Cd7HgS7Se (R3m)

The starting structure is that of CdS (F-43m), with 1/8 of the S replaced by Se and 1/8 of the Cd replaced by Hg in one ordered arrangement.

We optimised the atoms and lattice with plane-wave r2SCAN in VASP, keeping the symmetry. We then ran the hybrid HSE06 (VASP) on the result. For comparison we relaxed it with PBEsol (VASP).

Computing times, on virtual CPUs of a shared AMD EPYC server
Method | k-points | One run
r2SCAN (VASP) | 7×7×7 | 7.3 min on 16 CPUs
PBEsol (VASP) | 7×7×7 | 2.5 min on 12 CPUs
r2SCAN-L (VASP) | 7×7×7 | 3.8 min on 12 CPUs
HSE06 (VASP) | 4×4×4 | 60 min on 16 CPUs
One run is the wall time to compute the 16-atom cell from scratch, at fixed geometry with those k-points, plus any analysis of its bands, orbitals and charges, which differs between methods. Semilocal runs correct the energies, forces and stresses of HSE06 (VASP) for a coarse k-mesh, and a single run's time leaves them out.

Spin-orbit coupling is left out of the properties listed below, though the crystal holds Hg. The formation energy's elemental references include the S8 molecule. The HSE06 k-mesh is coarse, which can put its gap about 0.05 eV off.

The crystal is trigonal (R3m). Its primitive cell in POSCAR format:
Cd7HgS7Se
1.0
-4.186 0 0
2.093 -3.6252 0
2.093 1.2084 27.3645
S Se Cd Hg
7 1 7 1
Direct
0.0616 0.0308 0.0924
0.8106 0.4053 0.2159
0.5596 0.7798 0.3394
0.0659 0.5329 0.5988
0.8147 0.9073 0.722
0.5637 0.2818 0.8455
0.3126 0.6563 0.969
0.3111 0.1556 0.4667
0.9995 0.9997 0.9992
0.7485 0.3742 0.1227
0.4975 0.7487 0.2462
0.2465 0.1232 0.3697
0.7525 0.8762 0.6287
0.5015 0.2508 0.7523
0.2505 0.6253 0.8758
0.0037 0.5019 0.5056

Property | r2SCAN | HSE06 | PBEsol
Band gap (eV) | 0.60 | 1.11 | 0.15
Formation energy (eV/atom) | −0.718 | n/a | −0.559
Volume per atom (Å³) | 25.95 | n/a | 25.30

In r2SCAN the gap is direct; the valence edge is mainly Se p; the conduction edge is mainly Cd s and S s.

At 0 K, the machine-learned potential SevenNet-l3i5 finds no imaginary vibration in a supercell of 64 atoms.